Relaxed structures: Ba2RuCuN

In Ba2RuCuN, every Ru atom was replaced by Ti, Mo or Pt. Each began in the structure of Ba2RuCuN, and the atoms and the lattice relaxed within its symmetry.

Ba2RuCuN (P4/mmm), relaxed in HSEsol (our DFT code):
{"group": "P4/mmm", "cell": {"a": 5.644, "c": 3.74}, "sites": [["Ba", "2e", 0, 0.5, 0.5], ["Cu", "1c", 0.5, 0.5, 0], ["N", "1b", 0, 0, 0.5], ["Ru", "1a", 0, 0, 0]]}

Ba2RuCuN (P4/mmm), relaxed in vdW-DF-cx (SIESTA):
{"group": "P4/mmm", "cell": {"a": 5.642, "c": 3.792}, "sites": [["Ba", "2e", 0, 0.5, 0.5], ["Cu", "1c", 0.5, 0.5, 0], ["N", "1b", 0, 0, 0.5], ["Ru", "1a", 0, 0, 0]]}

Ba2TiCuN (P4/mmm), unstable to distortion according to a learned potential, relaxed in HSEsol (our DFT code):
{"group": "P4/mmm", "cell": {"a": 5.747, "c": 3.882}, "sites": [["Ba", "2e", 0, 0.5, 0.5], ["Cu", "1c", 0.5, 0.5, 0], ["N", "1b", 0, 0, 0.5], ["Ti", "1a", 0, 0, 0]]}

Ba2TiCuN (P4/mmm), unstable to distortion according to a learned potential, relaxed in vdW-DF-cx (SIESTA):
{"group": "P4/mmm", "cell": {"a": 5.711, "c": 3.911}, "sites": [["Ba", "2e", 0, 0.5, 0.5], ["Cu", "1c", 0.5, 0.5, 0], ["N", "1b", 0, 0, 0.5], ["Ti", "1a", 0, 0, 0]]}

Ba2MoCuN (P4/mmm), spin-polarized, unstable to distortion according to a learned potential, relaxed in HSEsol (our DFT code) (doubtful):
{"group": "P4/mmm", "cell": {"a": 5.728, "c": 3.922}, "sites": [["Ba", "2e", 0, 0.5, 0.5], ["Cu", "1c", 0.5, 0.5, 0], ["Mo", "1a", 0, 0, 0], ["N", "1b", 0, 0, 0.5]]}

Ba2MoCuN (P4/mmm), spin-polarized, unstable to distortion according to a learned potential, relaxed in vdW-DF-cx (SIESTA):
{"group": "P4/mmm", "cell": {"a": 5.673, "c": 3.942}, "sites": [["Ba", "2e", 0, 0.5, 0.5], ["Cu", "1c", 0.5, 0.5, 0], ["Mo", "1a", 0, 0, 0], ["N", "1b", 0, 0, 0.5]]}

Ba2PtCuN (P4/mmm), relaxed in HSEsol (our DFT code):
{"group": "P4/mmm", "cell": {"a": 5.695, "c": 3.764}, "sites": [["Ba", "2e", 0, 0.5, 0.5], ["Cu", "1c", 0.5, 0.5, 0], ["N", "1b", 0, 0, 0.5], ["Pt", "1a", 0, 0, 0]]}

Ba2PtCuN (P4/mmm), relaxed in vdW-DF-cx (SIESTA):
{"group": "P4/mmm", "cell": {"a": 5.656, "c": 3.829}, "sites": [["Ba", "2e", 0, 0.5, 0.5], ["Cu", "1c", 0.5, 0.5, 0], ["N", "1b", 0, 0, 0.5], ["Pt", "1a", 0, 0, 0]]}
